Relaxed structures: TiO2

Biaxial strain was applied to TiO2 in the (001) plane. Positive strain is tensile. The atoms and the rest of the lattice relaxed, so that the only stress is the imposed one.

TiO2 (C2/m), -1% biaxial strain in the (001) plane, relaxed in PBEsol (VASP):
{"group": "C2/m", "cell": {"a": 12.054, "b": 3.696, "c": 6.584, "beta": 106.75}, "sites": [["O", "4i", 0.0589, 0, 0.3725], ["O", "4i", 0.1318, 0, 0.0026], ["O", "4i", 0.1384, 0.5, 0.7068], ["O", "4i", 0.2355, 0.5, 0.3475], ["Ti", "4i", 0.1011, 0, 0.7103], ["Ti", "4i", 0.1935, 0, 0.2809]]}

TiO2 (C2/m), -2% biaxial strain in the (001) plane, relaxed in PBEsol (VASP):
{"group": "C2/m", "cell": {"a": 11.932, "b": 3.659, "c": 6.638, "beta": 106.53}, "sites": [["O", "4i", 0.0596, 0, 0.3754], ["O", "4i", 0.1294, 0, 0.0009], ["O", "4i", 0.1388, 0.5, 0.7088], ["O", "4i", 0.2344, 0.5, 0.3455], ["Ti", "4i", 0.101, 0, 0.7115], ["Ti", "4i", 0.1916, 0, 0.2764]]}

TiO2 (C2/m), -3% biaxial strain in the (001) plane, other dimensions held, relaxed in PBEsol (VASP):
{"group": "C2/m", "cell": {"a": 11.811, "b": 3.622, "c": 6.521, "beta": 106.48}, "sites": [["O", "4i", 0.0601, 0, 0.3773], ["O", "4i", 0.1257, 0, 0.0017], ["O", "4i", 0.1388, 0.5, 0.7121], ["O", "4i", 0.2344, 0.5, 0.3484], ["Ti", "4i", 0.1008, 0, 0.711], ["Ti", "4i", 0.1922, 0, 0.2786]]}
